Relaxed structures: KLiMnO2

In KLiMnO2, one Mn atom in 6 was replaced by Cr or Fe. All runs used one cell of 30 atoms, in which the atoms and the lattice relaxed.

KLiMnO2 (C2/m), spin-polarized, relaxed in LDA (Quantum ESPRESSO):
{"group": "C2/m", "cell": {"a": 10.679, "b": 3.335, "c": 8.132, "beta": 120.39}, "sites": [["K", "4i", 0.1591, 0, 0.1325], ["Li", "4i", 0.1599, 0.5, 0.4443], ["Mn", "4i", 0.0494, 0, 0.6924], ["O", "4i", 0.0277, 0.5, 0.8067], ["O", "4i", 0.1589, 0, 0.5555]]}

Fe substituting for Mn in KLiMnO2 (C2/m), 1 in 6, spin-polarized, relaxed in LDA (Quantum ESPRESSO):
30
Lattice="5.3667 4.9802 0.0145 -5.3667 4.9802 -0.0145 -4.0981 0 6.9373" pbc="T T T"
K 1.196 3.32 0.895
K -4.207 4.96 0.919
K 1.159 6.661 0.933
O -1.157 8.3 1.349
O -1.071 1.686 1.364
O -1.071 4.955 1.364
Mn 3.58 5.019 2.143
Mn -1.787 6.601 2.128
Mn -1.797 3.32 2.231
O -3.602 3.32 3.021
Li -0.086 1.678 3.091
Li -0.086 4.962 3.091
O 1.846 4.98 3.086
O -3.521 6.64 3.072
Li -0.146 8.3 3.096
Li -4.004 1.672 3.845
Li -4.004 4.968 3.845
O -0.527 3.32 3.938
O -5.937 4.993 3.851
O -0.571 6.628 3.866
Li -3.977 8.3 3.859
Fe -2.329 3.32 4.698
Mn -7.673 4.982 4.796
Mn -2.306 6.638 4.811
O -2.965 1.719 5.544
O -2.965 4.921 5.544
O -3.007 8.3 5.615
K -5.259 3.32 6.049
K 0.084 4.959 6.015
K -5.283 6.661 6
